Relaxed structures: Bi2SbTe3

In Bi2SbTe3, every Te atom was replaced by S or Se. Each began in the structure of Bi2SbTe3, and the atoms and the lattice relaxed within its symmetry.

Bi2SbS3 (P3m1), relaxed in PBE+D3(BJ) (GPAW):
{"group": "P3m1", "cell": {"a": 4.061, "c": 21.802}, "sites": [["Bi", "1a", 0, 0, 0.1186], ["Bi", "1b", "1/3", "2/3", 0.2848], ["Bi", "1b", "1/3", "2/3", 0.5394], ["Bi", "1c", "2/3", "1/3", 0.7192], ["S", "1a", 0, 0, 0.3514], ["S", "1a", 0, 0, 0.6516], ["S", "1b", "1/3", "2/3", 0.0541], ["S", "1b", "1/3", "2/3", 0.7997], ["S", "1c", "2/3", "1/3", 0.2027], ["S", "1c", "2/3", "1/3", 0.9398], ["Sb", "1a", 0, 0, 0.8798], ["Sb", "1c", "2/3", "1/3", 0.459]]}

Bi2SbSe3 (P3m1), relaxed in PBE+D3(BJ) (GPAW):
{"group": "P3m1", "cell": {"a": 4.174, "c": 22.519}, "sites": [["Bi", "1a", 0, 0, 0.1201], ["Bi", "1b", "1/3", "2/3", 0.2882], ["Bi", "1b", "1/3", "2/3", 0.5364], ["Bi", "1c", "2/3", "1/3", 0.7155], ["Sb", "1a", 0, 0, 0.8786], ["Sb", "1c", "2/3", "1/3", 0.4613], ["Se", "1a", 0, 0, 0.3581], ["Se", "1a", 0, 0, 0.6447], ["Se", "1b", "1/3", "2/3", 0.0511], ["Se", "1b", "1/3", "2/3", 0.7979], ["Se", "1c", "2/3", "1/3", 0.2045], ["Se", "1c", "2/3", "1/3", 0.9434]]}

Bi2SbSe3 (P3m1), held on the lattice of Bi2SbTe3, relaxed in PBE+D3(BJ) (GPAW):
{"group": "P3m1", "cell": {"a": 4.373, "c": 23.646}, "sites": [["Bi", "1a", 0, 0, 0.1485], ["Bi", "1b", "1/3", "2/3", 0.3039], ["Bi", "1b", "1/3", "2/3", 0.5337], ["Bi", "1c", "2/3", "1/3", 0.6997], ["Sb", "1a", 0, 0, 0.8497], ["Sb", "1c", "2/3", "1/3", 0.4659], ["Se", "1a", 0, 0, 0.3666], ["Se", "1a", 0, 0, 0.6359], ["Se", "1b", "1/3", "2/3", 0.0872], ["Se", "1b", "1/3", "2/3", 0.7745], ["Se", "1c", "2/3", "1/3", 0.2272], ["Se", "1c", "2/3", "1/3", 0.9073]]}
